Relaxed structures: Mo4S2SeTe5

In Mo4S2SeTe5, one S atom in 6 (site 2 of 2) was replaced by P or As. All runs used one cell of 36 atoms, in which the atoms and the lattice relaxed.

P substituting for S (site 2 of 2) in Mo4S2SeTe5 (P3m1), 1 in 6, relaxed in r2SCAN+rVV10 (VASP):
{"group": "P31m", "cell": {"a": 5.939, "c": 26.877}, "sites": [["Mo", "1a", 0, 0, 0.1167], ["Mo", "1a", 0, 0, 0.6247], ["Mo", "2b", "1/3", "2/3", 0.1167], ["Mo", "2b", "1/3", "2/3", 0.6246], ["Mo", "3c", 0, 0.3333, 0.8744], ["Mo", "3c", 0, 0.3337, 0.3879], ["P", "1a", 0, 0, 0.4404], ["S", "2b", "1/3", "2/3", 0.4407], ["S", "3c", 0, 0.3333, 0.0631], ["Se", "3c", 0, 0.3335, 0.6839], ["Te", "1a", 0, 0, 0.3189], ["Te", "1a", 0, 0, 0.8059], ["Te", "1a", 0, 0, 0.9429], ["Te", "2b", "1/3", "2/3", 0.3179], ["Te", "2b", "1/3", "2/3", 0.8059], ["Te", "2b", "1/3", "2/3", 0.9429], ["Te", "3c", 0, 0.3324, 0.5554], ["Te", "3c", 0, 0.3332, 0.1862]]}

P substituting for S (site 2 of 2) in Mo4S2SeTe5 (P3m1), 1 in 6, relaxed in rev-vdW-DF2 (VASP):
{"group": "P31m", "cell": {"a": 5.925, "c": 26.588}, "sites": [["Mo", "1a", 0, 0, 0.1168], ["Mo", "1a", 0, 0, 0.625], ["Mo", "2b", "1/3", "2/3", 0.1168], ["Mo", "2b", "1/3", "2/3", 0.6249], ["Mo", "3c", 0, 0.3333, 0.8741], ["Mo", "3c", 0, 0.3338, 0.3878], ["P", "1a", 0, 0, 0.442], ["S", "2b", "1/3", "2/3", 0.4417], ["S", "3c", 0, 0.3333, 0.0623], ["Se", "3c", 0, 0.3335, 0.6853], ["Te", "1a", 0, 0, 0.3175], ["Te", "1a", 0, 0, 0.8043], ["Te", "1a", 0, 0, 0.9441], ["Te", "2b", "1/3", "2/3", 0.3164], ["Te", "2b", "1/3", "2/3", 0.8043], ["Te", "2b", "1/3", "2/3", 0.9441], ["Te", "3c", 0, 0.3322, 0.5541], ["Te", "3c", 0, 0.3332, 0.1878]]}

P substituting for S (site 2 of 2) in Mo4S2SeTe5 (P3m1), 1 in 6, relaxed in BEEF-vdW (VASP):
{"group": "P31m", "cell": {"a": 5.979, "c": 27.827}, "sites": [["Mo", "1a", 0, 0, 0.1188], ["Mo", "1a", 0, 0, 0.6231], ["Mo", "2b", "1/3", "2/3", 0.1189], ["Mo", "2b", "1/3", "2/3", 0.623], ["Mo", "3c", 0, 0.3333, 0.8733], ["Mo", "3c", 0, 0.3345, 0.3884], ["P", "1a", 0, 0, 0.4389], ["S", "2b", "1/3", "2/3", 0.4397], ["S", "3c", 0, 0.3333, 0.0666], ["Se", "3c", 0, 0.3335, 0.6812], ["Te", "1a", 0, 0, 0.3212], ["Te", "1a", 0, 0, 0.8064], ["Te", "1a", 0, 0, 0.9403], ["Te", "2b", "1/3", "2/3", 0.3199], ["Te", "2b", "1/3", "2/3", 0.8064], ["Te", "2b", "1/3", "2/3", 0.9403], ["Te", "3c", 0, 0.3326, 0.5556], ["Te", "3c", 0, 0.3333, 0.1865]]}

As substituting for S (site 2 of 2) in Mo4S2SeTe5 (P3m1), 1 in 6, relaxed in r2SCAN+rVV10 (VASP):
{"group": "P31m", "cell": {"a": 5.947, "c": 26.913}, "sites": [["As", "1a", 0, 0, 0.4438], ["Mo", "1a", 0, 0, 0.1164], ["Mo", "1a", 0, 0, 0.6251], ["Mo", "2b", "1/3", "2/3", 0.1165], ["Mo", "2b", "1/3", "2/3", 0.6252], ["Mo", "3c", 0, 0.3333, 0.8747], ["Mo", "3c", 0, 0.3421, 0.3866], ["S", "2b", "1/3", "2/3", 0.4397], ["S", "3c", 0, 0.3334, 0.063], ["Se", "3c", 0, 0.3333, 0.6844], ["Te", "1a", 0, 0, 0.3199], ["Te", "1a", 0, 0, 0.8063], ["Te", "1a", 0, 0, 0.9431], ["Te", "2b", "1/3", "2/3", 0.3161], ["Te", "2b", "1/3", "2/3", 0.8063], ["Te", "2b", "1/3", "2/3", 0.9431], ["Te", "3c", 0, 0.3329, 0.5561], ["Te", "3c", 0, 0.333, 0.1858]]}

As substituting for S (site 2 of 2) in Mo4S2SeTe5 (P3m1), 1 in 6, relaxed in rev-vdW-DF2 (VASP):
{"group": "P31m", "cell": {"a": 5.933, "c": 26.633}, "sites": [["As", "1a", 0, 0, 0.4452], ["Mo", "1a", 0, 0, 0.1164], ["Mo", "1a", 0, 0, 0.6255], ["Mo", "2b", "1/3", "2/3", 0.1166], ["Mo", "2b", "1/3", "2/3", 0.6255], ["Mo", "3c", 0, 0.3333, 0.8745], ["Mo", "3c", 0, 0.3423, 0.3863], ["S", "2b", "1/3", "2/3", 0.4405], ["S", "3c", 0, 0.3335, 0.0621], ["Se", "3c", 0, 0.3333, 0.6858], ["Te", "1a", 0, 0, 0.3183], ["Te", "1a", 0, 0, 0.8049], ["Te", "1a", 0, 0, 0.9443], ["Te", "2b", "1/3", "2/3", 0.3145], ["Te", "2b", "1/3", "2/3", 0.8049], ["Te", "2b", "1/3", "2/3", 0.9443], ["Te", "3c", 0, 0.3328, 0.5549], ["Te", "3c", 0, 0.3329, 0.1873]]}

As substituting for S (site 2 of 2) in Mo4S2SeTe5 (P3m1), 1 in 6, relaxed in BEEF-vdW (VASP):
{"group": "P31m", "cell": {"a": 5.987, "c": 27.86}, "sites": [["As", "1a", 0, 0, 0.4425], ["Mo", "1a", 0, 0, 0.1184], ["Mo", "1a", 0, 0, 0.6237], ["Mo", "2b", "1/3", "2/3", 0.1184], ["Mo", "2b", "1/3", "2/3", 0.6237], ["Mo", "3c", 0, "1/3", 0.8738], ["Mo", "3c", 0, 0.344, 0.3869], ["S", "2b", "1/3", "2/3", 0.4385], ["S", "3c", 0, 0.3334, 0.0663], ["Se", "3c", 0, 0.3333, 0.6817], ["Te", "1a", 0, 0, 0.3222], ["Te", "1a", 0, 0, 0.807], ["Te", "1a", 0, 0, 0.9405], ["Te", "2b", "1/3", "2/3", 0.3179], ["Te", "2b", "1/3", "2/3", 0.807], ["Te", "2b", "1/3", "2/3", 0.9405], ["Te", "3c", 0, 0.333, 0.5565], ["Te", "3c", 0, 0.333, 0.186]]}
